Relaxed structures: GaAl2AsSb2

In GaAl2AsSb2, one Ga atom in 5 was replaced by Si or Sn. All runs used one cell of 30 atoms, in which the atoms and the lattice relaxed.

GaAl2AsSb2 (I-4m2), relaxed in r2SCAN:
{"group": "I-4m2", "cell": {"a": 4.244, "c": 17.955}, "sites": [["Al", "4e", 0, 0, 0.3254], ["As", "2c", 0, 0.5, 0.25], ["Ga", "2a", 0, 0, 0], ["Sb", "4f", 0, 0.5, 0.5867]]}

GaAl2AsSb2 (I-4m2), relaxed in r2SCAN+SOC:
{"group": "I-4m2", "cell": {"a": 4.244, "c": 17.955}, "sites": [["Al", "4e", 0, 0, 0.3254], ["As", "2c", 0, 0.5, 0.25], ["Ga", "2a", 0, 0, 0], ["Sb", "4f", 0, 0.5, 0.5867]]}

Si substituting for Ga in GaAl2AsSb2 (I-4m2), 1 in 5, relaxed in r2SCAN:
{"group": "I-4", "cell": {"a": 9.488, "c": 17.97}, "sites": [["Al", "4e", 0, 0, 0.3253], ["Al", "8g", 0.0974, 0.7002, 0.175], ["Al", "8g", 0.1013, 0.7004, 0.8249], ["As", "2d", 0, 0.5, 0.75], ["As", "8g", 0.1011, 0.2002, 0.2508], ["Ga", "8g", 0.1014, 0.7008, 0.4986], ["Sb", "4f", 0, 0.5, 0.087], ["Sb", "8g", 0.0976, 0.2012, 0.5872], ["Sb", "8g", 0.0992, 0.1984, 0.9135], ["Si", "2a", 0, 0, 0]]}

Si substituting for Ga in GaAl2AsSb2 (I-4m2), 1 in 5, relaxed in PBEsol:
{"group": "I-4", "cell": {"a": 9.475, "c": 17.888}, "sites": [["Al", "4e", 0, 0, 0.3254], ["Al", "8g", 0.0971, 0.7004, 0.1752], ["Al", "8g", 0.1012, 0.7006, 0.8247], ["As", "2d", 0, 0.5, 0.75], ["As", "8g", 0.1012, 0.2003, 0.2511], ["Ga", "8g", 0.1016, 0.7009, 0.4984], ["Sb", "4f", 0, 0.5, 0.087], ["Sb", "8g", 0.0973, 0.2016, 0.5871], ["Sb", "8g", 0.0991, 0.1982, 0.9138], ["Si", "2a", 0, 0, 0]]}

Si substituting for Ga in GaAl2AsSb2 (I-4m2), 1 in 5, relaxed in r2SCAN+SOC:
{"group": "I-4", "cell": {"a": 9.489, "c": 17.97}, "sites": [["Al", "4e", 0, 0, 0.3253], ["Al", "8g", 0.0974, 0.7002, 0.175], ["Al", "8g", 0.1013, 0.7004, 0.8249], ["As", "2d", 0, 0.5, 0.75], ["As", "8g", 0.1011, 0.2002, 0.2508], ["Ga", "8g", 0.1014, 0.7008, 0.4986], ["Sb", "4f", 0, 0.5, 0.087], ["Sb", "8g", 0.0976, 0.2012, 0.5872], ["Sb", "8g", 0.0992, 0.1985, 0.9135], ["Si", "2a", 0, 0, 0]]}

Sn substituting for Ga in GaAl2AsSb2 (I-4m2), 1 in 5, relaxed in r2SCAN:
{"group": "I-4", "cell": {"a": 9.557, "c": 18.054}, "sites": [["Al", "4e", 0, 0, 0.3254], ["Al", "8g", 0.1009, 0.6973, 0.1761], ["Al", "8g", 0.1033, 0.6987, 0.8237], ["As", "2d", 0, 0.5, 0.75], ["As", "8g", 0.0979, 0.1992, 0.2496], ["Ga", "8g", 0.0946, 0.7012, 0.4989], ["Sb", "4f", 0, 0.5, 0.0874], ["Sb", "8g", 0.1019, 0.1989, 0.5871], ["Sb", "8g", 0.1062, 0.2142, 0.9078], ["Sn", "2a", 0, 0, 0]]}

Sn substituting for Ga in GaAl2AsSb2 (I-4m2), 1 in 5, relaxed in PBEsol:
{"group": "I-4", "cell": {"a": 9.543, "c": 17.963}, "sites": [["Al", "4e", 0, 0, 0.3256], ["Al", "8g", 0.1007, 0.6974, 0.1764], ["Al", "8g", 0.1036, 0.6988, 0.8234], ["As", "2d", 0, 0.5, 0.75], ["As", "8g", 0.0978, 0.199, 0.2499], ["Ga", "8g", 0.0947, 0.7011, 0.4986], ["Sb", "4f", 0, 0.5, 0.0876], ["Sb", "8g", 0.1016, 0.1992, 0.5868], ["Sb", "8g", 0.1061, 0.2143, 0.908], ["Sn", "2a", 0, 0, 0]]}

Sn substituting for Ga in GaAl2AsSb2 (I-4m2), 1 in 5, relaxed in r2SCAN+SOC:
{"group": "I-4", "cell": {"a": 9.557, "c": 18.054}, "sites": [["Al", "4e", 0, 0, 0.3254], ["Al", "8g", 0.1009, 0.6973, 0.1762], ["Al", "8g", 0.1033, 0.6987, 0.8237], ["As", "2d", 0, 0.5, 0.75], ["As", "8g", 0.0979, 0.1992, 0.2496], ["Ga", "8g", 0.0946, 0.7012, 0.4989], ["Sb", "4f", 0, 0.5, 0.0874], ["Sb", "8g", 0.1018, 0.1989, 0.5871], ["Sb", "8g", 0.1062, 0.2142, 0.9078], ["Sn", "2a", 0, 0, 0]]}
